Trigonal NiCu2Al4 from first principles

The starting structure is that of Al (Fm-3m), with 1/7 of the Al replaced by Ni and 2/7 of the Al replaced by Cu in one ordered arrangement.

PBE: plane-wave DFT, gave the structure
MACE-MPA-0: machine-learned potential, relaxed for itself

Computing times, on virtual CPUs of a shared Intel Xeon (Granite Rapids) server
Method | k-points | One run
PBE | 16×16×16 | 1.9 min on 4 CPUs
r2SCAN+rVV10 | 16×16×16 | 2.4 min on 2 CPUs
MACE-MPA-0 | n/a | under 1 s on 1 CPU
One run is the wall time to compute the 7-atom cell from scratch, at fixed geometry with those k-points, plus any analysis of its bands, orbitals and charges, which differs between methods.

The density of states is a broadened average over interpolated bands, and can be 20% or more from the value at the Fermi level itself. The properties listed below are for a state with no moment on Ni.

The crystal is trigonal (R3m). Its primitive cell in JSON:
{"lattice_angstrom": [[-2.7573, 0.0, 0.0], [1.3786, -2.3879, 0.0], [1.3786, 0.796, 15.038]], "species": ["Al", "Al", "Al", "Al", "Ni", "Cu", "Cu"], "fractional": [[0.1575, 0.5787, 0.7362], [0.7179, 0.8589, 0.5768], [0.2785, 0.1392, 0.4177], [0.8389, 0.4194, 0.2583], [0.4235, 0.7117, 0.1352], [0.0029, 0.0015, 0.0044], [0.5809, 0.2904, 0.8713]]}

Property | PBE | MACE-MPA-0
Formation energy (eV/atom) | −0.052 | −0.052
Volume per atom (Å³) | 14.14 | 14.16
Bulk modulus (GPa) | n/a | 106
Density of states at E_F (states/eV per atom) | 0.44 | n/a

It has no band gap in PBE. The force field EAM disagrees on the bulk modulus, giving 78 GPa.

At 0 K, MACE-MPA-0 finds no imaginary vibration in a supercell of 28 atoms.